Relaxed structures: HfNi

Films of HfNi with (010) faces were cut to different thicknesses. Each has the bulk's composition, and bare surfaces. The in-plane lattice was held at the bulk's, and all atoms relaxed.

The (010) surface of HfNi (Cmcm), 4.9 Å film, relaxed in PBEsol (VASP):
4
Lattice="4.0183 0 0 0 3.1997 0 0 0 15.7153" pbc="T T F"
Hf 3.014 1.6 6.58
Ni 1.005 0 7.078
Ni 3.014 0 8.637
Hf 1.005 1.6 9.135

The (010) surface of HfNi (Cmcm), 9.7 Å film, relaxed in PBEsol (VASP):
8
Lattice="4.0183 0 0 0 3.1997 0 0 0 20.5766" pbc="T T F"
Hf 3.014 1.6 6.576
Ni 1.005 0 7.045
Ni 3.014 0 8.654
Hf 1.005 1.6 9.213
Hf 3.014 0 11.364
Ni 1.005 1.6 11.923
Ni 3.014 1.6 13.532
Hf 1.005 0 14.001

The (010) surface of HfNi (Cmcm), 14.6 Å film, relaxed in PBEsol (VASP):
12
Lattice="4.0183 0 0 0 3.1997 0 0 0 25.4378" pbc="T T F"
Hf 3.014 1.6 6.574
Ni 1.005 0 7.039
Ni 3.014 0 8.647
Hf 1.005 1.6 9.205
Hf 3.014 0 11.361
Ni 1.005 1.6 11.898
Ni 3.014 1.6 13.54
Hf 1.005 0 14.077
Hf 3.014 1.6 16.233
Ni 1.005 0 16.791
Ni 3.014 0 18.399
Hf 1.005 1.6 18.864

The (010) surface of HfNi (Cmcm), 19.4 Å film, relaxed in PBEsol (VASP):
16
Lattice="4.0183 0 0 0 3.1997 0 0 0 30.299" pbc="T T F"
Hf 3.014 1.6 6.571
Ni 1.005 0 7.038
Ni 3.014 0 8.646
Hf 1.005 1.6 9.205
Hf 3.014 0 11.356
Ni 1.005 1.6 11.896
Ni 3.014 1.6 13.532
Hf 1.005 0 14.073
Hf 3.014 1.6 16.226
Ni 1.005 0 16.767
Ni 3.014 0 18.403
Hf 1.005 1.6 18.943
Hf 3.014 0 21.094
Ni 1.005 1.6 21.653
Ni 3.014 1.6 23.261
Hf 1.005 0 23.728
